Computed properties of Fe3AlSiGe (P4/mmm)

Fe3AlSiGe was modelled from Fe3AlSi2 (P4/mmm) by making a 1 + 1 superlattice of Si and Ge (110) planes (on the ordered crystal's own axes).

How was it computed?
r2SCAN: meta-GGA DFT (VASP), gave the structure
HSE06: hybrid DFT (VASP), at the r2SCAN geometry
PBEsol: plane-wave DFT (GPAW), relaxed for itself
PET-OMat-S: machine-learned potential, relaxed for itself

Computing times, on virtual CPUs of a shared AMD EPYC server
Method | k-points | One run
r2SCAN (VASP) | 8×8×4 | not given
r2SCAN (GPAW) | 8×8×4 | 2.7 min on 8 CPUs
PBEsol (GPAW) | 8×8×4 | 1.9 min on 4 CPUs
TASK (VASP) | 8×8×4 | not given
MS2 (GPAW) | 8×8×4 | 3.2 min on 6 CPUs
HSE12 (VASP) | 8×8×4 | not given
HSE06 (VASP) | 8×8×4 | not given
PET-OMat-S | n/a | under 1 s on 1 CPU
One run is the wall time to compute the 12-atom cell from scratch, at fixed geometry with those k-points, plus any analysis of its bands, orbitals and charges, which differs between methods. HSE12 (VASP) takes its exact exchange from every second k-point along each axis. HSE06 (VASP) takes its exact exchange from every second k-point along each axis.

The properties listed below are for a state with no moment on Fe. HSE06 tends to make a metal's bands too wide and its moments too large, so a GGA is often nearer to measurement. The density of states is a broadened average over interpolated bands, and can be 20% or more from the value at the Fermi level itself.

Where are the atoms?
Tetragonal, P4/mmm (No. 123), with a = 3.967 Å, c = 8.392 Å
Al 1d (1/2, 1/2, 1/2), 1b (0, 0, 1/2)
Ge 2h (1/2, 1/2, 0.170)
Si 2g (0, 0, 0.170)
Fe 2f (0, 1/2, 0), 4i (0, 1/2, 0.323)

What does the calculation predict?
Property | Method and value
Formation energy (eV/atom) | r2SCAN gives −0.077, PBEsol gives −0.379, PET-OMat-S gives −0.293
Volume per atom (Å³) | r2SCAN gives 11.00, PBEsol gives 11.14, PET-OMat-S gives 11.35
Bulk modulus (GPa) | PET-OMat-S gives 196
Density of states within 0.4 eV of E_F (states/eV per atom) | r2SCAN gives 0.59, HSE06 gives 0.19, PBEsol gives 0.70

It has no band gap in r2SCAN, and the states at the Fermi level are mainly Fe d. It has none in HSE12 or HSE06 either.

What is known of its stability?
At 0 K, PET-OMat-S finds no imaginary vibration in a supercell of 48 atoms.